Relaxed structures: Mg3CdTe4

One point defect at a time was put into Mg3CdTe4: Cd-on-Mg antisite; Cd interstitial; Te interstitial. The perfect cell has 32 atoms. Its lattice was held, and the atoms relaxed.

A neutral Cd-on-Mg antisite in Mg3CdTe4 (P-43m), 32-atom cell, relaxed in PBE (VASP):
{"group": "I-42m", "cell": {"a": 13.07, "c": 13.07}, "sites": [["Cd", "2a", 0, 0, 0], ["Cd", "8i", 0.2492, 0.2492, 0.5002], ["Mg", "2b", 0, 0, 0.5], ["Mg", "4c", 0, 0.5, 0], ["Mg", "16j", 0.0004, 0.2505, 0.2503], ["Te", "8i", 0.123, 0.123, 0.3731], ["Te", "8i", 0.1254, 0.1254, 0.8716], ["Te", "16j", 0.1232, 0.3767, 0.6265]]}

A neutral Cd interstitial in Mg3CdTe4 (P-43m), 32-atom cell, relaxed in PBE (VASP):
{"group": "R3m", "cell": {"a": 18.483, "c": 11.319}, "sites": [["Cd", "3a", 0, 0, 0.0058], ["Cd", "3a", 0, 0, 0.2697], ["Cd", "9b", 0.0049, 0.5024, 0.2472], ["Mg", "9b", 0.084, 0.168, 0.9137], ["Mg", "9b", 0.1704, 0.0852, 0.5822], ["Mg", "18c", 0.0824, 0.415, 0.9163], ["Te", "3a", 0, 0, 0.5174], ["Te", "9b", 0.0857, 0.1715, 0.1713], ["Te", "9b", 0.1667, 0.3335, 0.8341], ["Te", "9b", 0.1716, 0.0858, 0.8282], ["Te", "18c", 0.0847, 0.4147, 0.1633]]}

A neutral Te interstitial in Mg3CdTe4 (P-43m), 32-atom cell, relaxed in PBE (VASP):
33
Lattice="6.5349 9.2417 0 -6.5349 0 9.2417 6.5349 -9.2417 0" pbc="T T T"
Te 1.691 2.124 0.018
Cd 6.263 -5.133 0.128
Te 9.171 -1.319 0.426
Mg 3.303 -2.291 2.231
Te 4.946 -0.026 2.223
Mg 9.731 2.247 2.288
Mg 3.303 2.253 2.329
Te -1.522 0.083 2.385
Te 4.954 4.532 2.385
Te 4.782 -4.682 2.454
Mg 3.555 6.876 2.772
Te 1.712 -2.314 4.515
Te 1.656 -6.885 4.608
Cd 6.573 0.029 4.564
Te 1.668 2.375 4.604
Mg 0.055 -4.602 4.661
Cd 0.097 0.019 4.739
Mg -0.027 4.608 4.684
Te 1.624 6.887 4.741
Te 4.77 4.543 6.824
Mg 3.225 -6.857 6.908
Te 4.821 -4.558 6.933
Mg 3.222 -2.257 6.924
Te 4.918 0.019 6.858
Te -1.711 0.106 6.936
Mg 3.208 2.237 6.921
Mg -3.225 -2.282 6.981
Te 0.639 -2.732 8.257
Te -4.877 -2.265 9.228
Mg 6.474 -0.071 9.212
Mg 0.032 -0.002 9.179
Te 1.595 2.368 9.208
Cd -0.02 4.69 9.226
